Relaxed structures: In4Al2P3Sb3

In In4Al2P3Sb3, one Al atom in 6 (next to 4 Sb) was replaced by Si or Zn. All runs used one cell of 36 atoms, in which the atoms and the lattice relaxed.

In4Al2P3Sb3 (P3m1), relaxed in r2SCAN (VASP):
{"group": "P3m1", "cell": {"a": 4.315, "c": 21.188}, "sites": [["Al", "1a", 0, 0, 0.5082], ["Al", "1c", "2/3", "1/3", 0.6781], ["In", "1a", 0, 0, 0.9844], ["In", "1b", "1/3", "2/3", 0.331], ["In", "1b", "1/3", "2/3", 0.8266], ["In", "1c", "2/3", "1/3", 0.1736], ["P", "1b", "1/3", "2/3", 0.9477], ["P", "1c", "2/3", "1/3", 0.2935], ["P", "1c", "2/3", "1/3", 0.7895], ["Sb", "1a", 0, 0, 0.1182], ["Sb", "1a", 0, 0, 0.6343], ["Sb", "1b", "1/3", "2/3", 0.465]]}

Si substituting for Al (next to 4 Sb) in In4Al2P3Sb3 (P3m1), 1 in 6, relaxed in r2SCAN (VASP):
{"group": "P31m", "cell": {"a": 7.502, "c": 21.062}, "sites": [["Al", "2b", "1/3", "2/3", 0.49], ["Al", "3c", 0, 0.6657, 0.3214], ["In", "1a", 0, 0, 0.016], ["In", "2b", "1/3", "2/3", 0.0161], ["In", "3c", 0, 0.3309, 0.6716], ["In", "3c", 0, 0.3341, 0.1732], ["In", "3c", 0, 0.6663, 0.8278], ["P", "3c", 0, 0.3336, 0.0517], ["P", "3c", 0, 0.6652, 0.7061], ["P", "3c", 0, 0.6684, 0.2101], ["Sb", "1a", 0, 0, 0.3669], ["Sb", "1a", 0, 0, 0.8812], ["Sb", "2b", "1/3", "2/3", 0.3645], ["Sb", "2b", "1/3", "2/3", 0.8815], ["Sb", "3c", 0, 0.3304, 0.5347], ["Si", "1a", 0, 0, 0.492]]}

Si substituting for Al (next to 4 Sb) in In4Al2P3Sb3 (P3m1), 1 in 6, relaxed in PBEsol (Quantum ESPRESSO):
{"group": "P31m", "cell": {"a": 7.46, "c": 20.935}, "sites": [["Al", "2b", "1/3", "2/3", 0.49], ["Al", "3c", 0, 0.6659, 0.3214], ["In", "1a", 0, 0, 0.0162], ["In", "2b", "1/3", "2/3", 0.0163], ["In", "3c", 0, 0.3307, 0.672], ["In", "3c", 0, 0.3343, 0.1731], ["In", "3c", 0, 0.6662, 0.8278], ["P", "3c", 0, 0.3337, 0.0513], ["P", "3c", 0, 0.6649, 0.706], ["P", "3c", 0, 0.6686, 0.2095], ["Sb", "1a", 0, 0, 0.3672], ["Sb", "1a", 0, 0, 0.8814], ["Sb", "2b", "1/3", "2/3", 0.3644], ["Sb", "2b", "1/3", "2/3", 0.8817], ["Sb", "3c", 0, 0.3296, 0.5351], ["Si", "1a", 0, 0, 0.4922]]}

Zn substituting for Al (next to 4 Sb) in In4Al2P3Sb3 (P3m1), 1 in 6, relaxed in r2SCAN (VASP):
{"group": "P31m", "cell": {"a": 7.436, "c": 21.252}, "sites": [["Al", "2b", "1/3", "2/3", 0.4929], ["Al", "3c", 0, 0.6692, 0.3226], ["In", "1a", 0, 0, 0.016], ["In", "2b", "1/3", "2/3", 0.016], ["In", "3c", 0, 0.3329, 0.1742], ["In", "3c", 0, 0.3345, 0.6666], ["In", "3c", 0, 0.6669, 0.8247], ["P", "3c", 0, 0.3332, 0.053], ["P", "3c", 0, 0.666, 0.2111], ["P", "3c", 0, 0.6675, 0.7061], ["Sb", "1a", 0, 0, 0.3676], ["Sb", "1a", 0, 0, 0.8825], ["Sb", "2b", "1/3", "2/3", 0.3668], ["Sb", "2b", "1/3", "2/3", 0.8823], ["Sb", "3c", 0, 0.3281, 0.5343], ["Zn", "1a", 0, 0, 0.4906]]}

Zn substituting for Al (next to 4 Sb) in In4Al2P3Sb3 (P3m1), 1 in 6, relaxed in PBEsol (Quantum ESPRESSO):
{"group": "P31m", "cell": {"a": 7.391, "c": 21.135}, "sites": [["Al", "2b", "1/3", "2/3", 0.4932], ["Al", "3c", 0, 0.6693, 0.3228], ["In", "1a", 0, 0, 0.016], ["In", "2b", "1/3", "2/3", 0.016], ["In", "3c", 0, 0.3329, 0.1741], ["In", "3c", 0, 0.3347, 0.6666], ["In", "3c", 0, 0.6669, 0.8244], ["P", "3c", 0, 0.3332, 0.0528], ["P", "3c", 0, 0.666, 0.2108], ["P", "3c", 0, 0.6676, 0.7057], ["Sb", "1a", 0, 0, 0.3682], ["Sb", "1a", 0, 0, 0.8826], ["Sb", "2b", "1/3", "2/3", 0.367], ["Sb", "2b", "1/3", "2/3", 0.8825], ["Sb", "3c", 0, 0.3272, 0.5344], ["Zn", "1a", 0, 0, 0.491]]}
